Crystal record: BaCo3Mn4O12 (Im-3)

The starting structure is that of SrMn7O12 (Im-3), with the Mn on one of its sites replaced by Co, and Sr replaced by Ba.

Method
VASP relaxed the atoms and the lattice in PBE+U, with PBE PAW potentials (O, Mn_pv, Co, Ba_sv_GW), a 520 eV cutoff, Gaussian smearing of 0.05 eV, U = 3.9 eV on Mn d, U = 3.32 eV on Co d and 4×4×4 k-points along the computed cell's own vectors. r2SCAN was run once at that geometry, with no U, from the same starting spins. The spins are collinear and spin–orbit coupling is left out, so no moment has an orbital part. An atom's moment is the part within a sphere round it, so the atoms' moments needn't add up to the cell's. In a test, such moments on V to Ni lay typically 0.2 to 0.4 μB from measured ordered moments. In a test, a search of spin orders like the one below ended with antiparallel spins for three in four known antiferromagnets, and with parallel ones for seven in eight ferromagnets.

Computing times, on virtual CPUs of a shared Intel Xeon server
Method | k-points | Work | Runs | Total CPU time
PBE+U (VASP) | 4×4×4 | 1 cell of 20 atoms, relaxed | 10 | 16 h
r2SCAN (VASP) | 4×4×4 | 1 cell of 20 atoms, fixed geometry | 1 | 33 min
A total includes any relaxation, mostly from another method's geometry, and further runs for band edges, spin states, other properties or references, whose cells and meshes can differ.

In a metal, r2SCAN tends to overstate moments. The PBE+U formation energy is against the pure elements, each relaxed by the same method but with no U on Mn or Co. It includes the fitted corrections of Wang et al. (2021) that the Materials Project uses: −0.687 eV for each O, −1.668 eV for each Mn and −1.638 eV for each Co. In a test on known compounds, such values lay typically 0.05 eV per atom from measured enthalpies, and over 0.18 in one case of ten. It doesn't show whether the crystal is stable against other compounds.

Structure
The crystal is cubic, Im-3 (No. 204), with a = 7.520 Å. These and the sites are of the conventional cell, and the computed one has 20 atoms.

Element | Site | Position | Spin moment in PBE+U (μB) | Spin moment in r2SCAN (μB)
O | 24g | 0, 0.3171, 0.1790 | −0.11 | 0.00
Mn | 8c | 1/4, 1/4, 1/4 | 3.81 | 3.55
Co | 6b | 0, 0, 1/2 | 2.22 | 2.10
Ba | 2a | 0, 0, 0 | 0.01 | 0.01

Results
Net spin moment of the 20-atom cell: PBE+U gives 21.00 μB, r2SCAN gives 21.00 μB
Formation energy: PBE+U gives −1.786 eV/atom
Volume: PBE+U gives 10.63 Å³ per atom

In PBE+U the state given has parallel spins, and no gap or one of under 0.1 eV. Its spins started with sizes of 5 μB on Mn and 4 μB on Co. The crystal was first relaxed from a start with parallel spins, and two other patterns of signs were then tried at that geometry. The first state is the one given. The nearest other had antiparallel spins that don't cancel, with a net moment of 9.00 μB for this cell, and lay 30 meV per atom of Co or Mn above it. An order that wasn't tried may lie lower. The relaxation kept the symmetry of the atoms and their starting spins. Any distortions of under 0.02 Å were then averaged out.